Relaxed structures: Se

The amount of P in Se was varied, by putting it in place of one Se atom in cells of 27, 18 and 9 atoms. In each cell the atoms and the lattice relaxed.

P substituting for Se in Se (P3221), 3.7% P, relaxed in PBE+D3(BJ) (GPAW):
27
Lattice="-3.5802 -5.0082 -6.0128 6.9973 -5.0082 0.0942 -3.5179 -5.1509 6.0932" pbc="T T T"
Se 3.322 -9.906 -4.979
Se 0.973 -6.842 -4.685
Se -0.883 -8.391 -4.486
Se 0.024 -5.037 -3.009
Se -0.102 -10.055 -2.894
Se -2.643 -6.736 -2.461
Se -4.42 -8.4 -2.443
Se 2.593 -8.405 -2.376
Se 4.337 -6.718 -2.443
Se -3.606 -10.087 -0.9
Se -3.531 -5.061 -0.922
Se 3.428 -5.003 -0.927
Se -0.884 -3.379 -0.486
Se 0.84 -1.675 -0.525
P -1.02 -13.482 -0.382
Se 0.688 -11.907 -0.417
Se -0.941 -8.418 -0.387
Se 0.849 -6.757 -0.438
Se -0.113 -10.122 1.126
Se -0.033 -5.039 1.09
Se -4.353 -8.474 1.64
Se 4.362 -6.75 1.589
Se 2.592 -8.414 1.708
Se -2.672 -6.76 1.662
Se 3.348 -9.963 3.416
Se -0.946 -8.474 3.606
Se 0.833 -6.794 3.568

P substituting for Se in Se (P3221), 5.56% P, relaxed in PBE+D3(BJ) (GPAW):
18
Lattice="-3.5473 0.0116 -6.0209 -6.9879 -0.0116 -0.0616 0.0165 10.0845 -0.0285" pbc="T T T"
Se -3.637 0.118 -5.07
Se -3.576 5.04 -5.04
Se -6.005 3.238 -4.731
Se -7.878 1.681 -4.554
Se -7.829 6.723 -4.546
Se -6.132 8.442 -4.509
Se -6.949 5.004 -3.094
Se -7.094 0.124 -2.845
Se -2.582 3.368 -2.569
Se -4.347 1.681 -2.516
Se -4.372 6.723 -2.55
Se -2.608 8.407 -2.541
Se -3.483 5.039 -1.026
Se -3.494 10.078 -0.99
Se -6.203 3.244 -0.625
Se -6.131 8.406 -0.615
P -0.923 1.681 -0.539
Se -0.898 6.723 -0.544

P substituting for Se in Se (P3221), 11.1% P, relaxed in PBE+D3(BJ) (GPAW):
9
Lattice="3.5559 -5.0658 2.0082 -3.5457 -5.0491 2.0372 0.0308 -4.959 -3.7954" pbc="T T T"
Se -0.015 -4.881 -2.859
Se 0.929 -6.75 -0.456
P -0.737 -13.42 -0.399
Se 0.894 -11.861 -0.352
Se -0.838 -3.347 -0.433
Se -0.885 -8.358 -0.332
Se 0.044 -5.071 1.125
Se -0.112 -9.891 1.437
Se -2.63 -6.725 1.511
